Relaxed structures: Y3Ru2Ge4

Films of Y3Ru2Ge4 with (010) faces were cut to different thicknesses. Each has the bulk's composition, and bare surfaces. Indices refer to the conventional cell of the ordered crystal (C2/m). The in-plane lattice was held at the bulk's, and all atoms relaxed.

Y3Ru2Ge4 (C2/m), relaxed in PBEsol:
{"group": "C2/m", "cell": {"a": 10.606, "b": 4.29, "c": 8.081, "beta": 109.62}, "sites": [["Ge", "4i", 0.0933, 0, 0.4042], ["Ge", "4i", 0.2136, 0.5, 0.0784], ["Ru", "4i", 0.1816, 0.5, 0.3604], ["Y", "2a", 0, 0, 0], ["Y", "4i", 0.1227, 0.5, 0.6966]]}

The (010) surface of Y3Ru2Ge4 (C2/m), 4.3 Å film, relaxed in r2SCAN:
18
Lattice="8.1451 0.0146 0 -3.5713 10.116 0 0 0 15.1451" pbc="T T F"
Ge 3.371 4.059 6.313
Ge 1.203 6.071 6.313
Ge -0.276 2.362 6.376
Ge 4.85 7.768 6.376
Y 5.162 1.345 6.628
Y -0.588 8.786 6.628
Ru 2.11 1.917 6.806
Y -1.786 5.058 6.821
Ru 2.464 8.214 6.806
Y 0 0 8.324
Ru 4.249 3.156 8.339
Ru 0.324 6.975 8.339
Y 1.198 3.728 8.517
Y 3.376 6.403 8.517
Ge 2.989 1.013 8.832
Ge 6.635 2.71 8.769
Ge -2.061 7.42 8.769
Ge 1.585 9.117 8.832

The (010) surface of Y3Ru2Ge4 (C2/m), 4.3 Å film, relaxed in PBEsol:
18
Lattice="8.0811 -0.0003 0 -3.5615 9.9895 0 0 0 15.1451" pbc="T T F"
Ge -0.283 2.454 6.336
Ge 4.803 7.535 6.336
Ge 3.29 4.086 6.383
Ge 1.23 5.903 6.383
Y 5.048 1.417 6.569
Y -0.528 8.572 6.569
Ru 2.077 1.896 6.764
Ru 2.443 8.093 6.764
Y -1.781 4.995 6.991
Y 0 0 8.154
Ru 4.224 3.098 8.381
Ru 0.296 6.891 8.381
Y 1.253 3.578 8.576
Y 3.267 6.412 8.576
Ge 3.01 0.908 8.762
Ge 6.583 2.54 8.809
Ge -2.064 7.449 8.809
Ge 1.509 9.081 8.762

The (010) surface of Y3Ru2Ge4 (C2/m), 6.4 Å film, relaxed in r2SCAN:
27
Lattice="8.1451 0.0146 0 -3.5713 10.116 0 0 0 17.2901" pbc="T T F"
Ge -0.135 2.29 6.356
Ge 4.709 7.84 6.356
Y 5.291 1.24 6.52
Ge 3.536 3.957 6.454
Ge 1.038 6.174 6.454
Y -0.717 8.89 6.52
Ru 2.287 1.907 6.628
Ru 2.286 8.224 6.628
Y -1.786 5.058 6.815
Y 0 0 8.645
Ge 2.993 0.937 8.645
Ge 6.724 2.746 8.645
Ru 4.291 3.169 8.645
Y 1.304 3.724 8.645
Y 3.27 6.407 8.645
Ru 0.282 6.961 8.645
Ge -2.15 7.384 8.645
Ge 1.58 9.194 8.645
Y -1.786 5.058 10.475
Ru 2.287 1.907 10.662
Ru 2.286 8.224 10.662
Y 5.291 1.24 10.77
Ge 3.536 3.957 10.836
Ge 1.038 6.174 10.836
Y -0.717 8.89 10.77
Ge -0.135 2.29 10.934
Ge 4.709 7.84 10.934

The (010) surface of Y3Ru2Ge4 (C2/m), 6.4 Å film, relaxed in PBEsol:
27
Lattice="8.0811 -0.0003 0 -3.5615 9.9895 0 0 0 17.2901" pbc="T T F"
Ge -0.14 2.288 6.34
Ge 4.659 7.701 6.34
Y 5.212 1.257 6.534
Ge 3.436 3.982 6.485
Ge 1.084 6.007 6.485
Y -0.692 8.732 6.534
Ru 2.26 1.869 6.638
Ru 2.259 8.12 6.638
Y -1.781 4.995 6.846
Y 0 0 8.645
Ge 2.973 0.884 8.645
Ge 6.663 2.69 8.645
Ru 4.237 3.123 8.645
Y 1.281 3.666 8.645
Y 3.239 6.323 8.645
Ru 0.283 6.866 8.645
Ge -2.144 7.299 8.645
Ge 1.547 9.105 8.645
Y -1.781 4.995 10.444
Ru 2.26 1.869 10.652
Ru 2.259 8.12 10.652
Y 5.212 1.257 10.756
Ge 3.436 3.982 10.805
Ge 1.084 6.007 10.805
Y -0.692 8.732 10.756
Ge -0.14 2.288 10.95
Ge 4.659 7.701 10.95

The (010) surface of Y3Ru2Ge4 (C2/m), 8.6 Å film, relaxed in r2SCAN:
36
Lattice="8.1451 0.0146 0 -3.5713 10.116 0 0 0 19.4352" pbc="T T F"
Ge -0.224 2.273 6.374
Ge 3.349 3.99 6.403
Ge 1.225 6.14 6.403
Ge 4.798 7.858 6.374
Y 5.21 1.276 6.546
Y -0.636 8.854 6.546
Ru 2.179 1.861 6.7
Ru 2.395 8.269 6.7
Y -1.786 5.058 6.783
Y 0 0 8.648
Ge 6.54 2.817 8.643
Ru 4.126 3.202 8.592
Y 1.163 3.803 8.566
Y 3.411 6.327 8.566
Ru 0.448 6.929 8.592
Ge -1.966 7.314 8.643
Ge 2.947 0.948 8.717
Ge 1.626 9.183 8.717
Ge 3.412 4.125 10.718
Ge 1.162 6.006 10.718
Ru 2.233 1.871 10.843
Ge -0.181 2.256 10.792
Y -1.786 5.058 10.787
Ge 4.755 7.875 10.792
Ru 2.34 8.26 10.843
Y 5.197 1.269 10.869
Y -0.623 8.861 10.869
Y 0 0 12.652
Ru 4.181 3.211 12.735
Ru 0.393 6.919 12.735
Y 1.15 3.796 12.889
Y 3.424 6.334 12.889
Ge 3.011 1.082 13.032
Ge 1.563 9.048 13.032
Ge 6.584 2.8 13.062
Ge -2.01 7.331 13.062

The (010) surface of Y3Ru2Ge4 (C2/m), 8.6 Å film, relaxed in PBEsol:
36
Lattice="8.0811 -0.0003 0 -3.5615 9.9895 0 0 0 19.4352" pbc="T T F"
Ge -0.217 2.237 6.372
Ge 3.287 3.982 6.417
Ge 1.233 6.007 6.417
Ge 4.737 7.752 6.372
Y 5.151 1.256 6.571
Y -0.631 8.733 6.571
Ru 2.167 1.82 6.722
Ru 2.352 8.169 6.722
Y -1.781 4.995 6.825
Ge 6.494 2.751 8.648
Ru 4.09 3.157 8.589
Y 1.152 3.734 8.573
Y 3.367 6.255 8.573
Ru 0.43 6.832 8.589
Ge -1.974 7.238 8.648
Y 0 0 8.659
Ge 2.937 0.896 8.738
Ge 1.583 9.093 8.738
Ge 3.364 4.099 10.697
Ge 1.156 5.891 10.697
Ru 2.21 1.837 10.846
Ge -0.193 2.243 10.787
Y -1.781 4.995 10.776
Ge 4.713 7.746 10.787
Ru 2.309 8.152 10.846
Y 5.148 1.261 10.862
Y -0.628 8.728 10.862
Y 0 0 12.61
Ru 4.133 3.174 12.713
Ru 0.387 6.815 12.713
Y 1.15 3.738 12.864
Y 3.37 6.251 12.864
Ge 3.013 1.012 13.018
Ge 1.506 8.977 13.018
Ge 6.518 2.758 13.063
Ge -1.998 7.232 13.063
